Computed properties of AuInSeTe (R3m)

The starting structure is that of CdTe (F-43m), with Cd replaced by equal parts of Au and In and half of the Te replaced by Se in one ordered arrangement.

PBE: plane-wave DFT (VASP), gave the structure
PET-OMat-S: machine-learned potential, relaxed for itself

Computing times, on virtual CPUs of a shared server
Method | k-points | One run
PBE (VASP) | 9×9×9 | 83 s on 1 CPU
PET-OMat-S | n/a | under 1 s on 1 CPU
One run is the wall time to compute the 4-atom cell from scratch, at fixed geometry with those k-points, plus any analysis of its bands, orbitals and charges, which differs between methods.

The density of states is a broadened average over interpolated bands, and can be 20% or more from the value at the Fermi level itself. The Fermi velocity is from interpolated bands, which at times puts it 10 to 20% too low.

data_AuInSeTe
_symmetry_space_group_name_H-M 'R3m'
_symmetry_Int_Tables_number 160
_cell_length_a 4.537
_cell_length_b 4.537
_cell_length_c 21.767
_cell_angle_alpha 90
_cell_angle_beta 90
_cell_angle_gamma 120
loop_
_atom_site_label
_atom_site_fract_x
_atom_site_fract_y
_atom_site_fract_z
Se1 0 0 0.1265
In1 0 0 0.5038
Te1 0 0 0.6344
Au1 0 0 0.9853

Property | Method and value
Formation energy (eV/atom) | PBE gives −0.260, PET-OMat-S gives −0.264
Volume per atom (Å³) | PBE gives 32.33, PET-OMat-S gives 32.10
Bulk modulus (GPa) | PET-OMat-S gives 37
Density of states at E_F (states/eV per atom) | PBE gives 0.23
Highest phonon at Γ (cm⁻¹) | PBE gives 154, PET-OMat-S gives 154
Mean Fermi velocity (10⁵ m/s) | PBE gives 4.3

It has no band gap in PBE. With 12×12×12 k-points in place of 9×9×9, PBE gives a density of states at E_F of 0.27 states/eV per atom and a mean Fermi velocity of 3.9 × 10⁵ m/s.

At 0 K, PBE finds no imaginary vibration at the zone centre.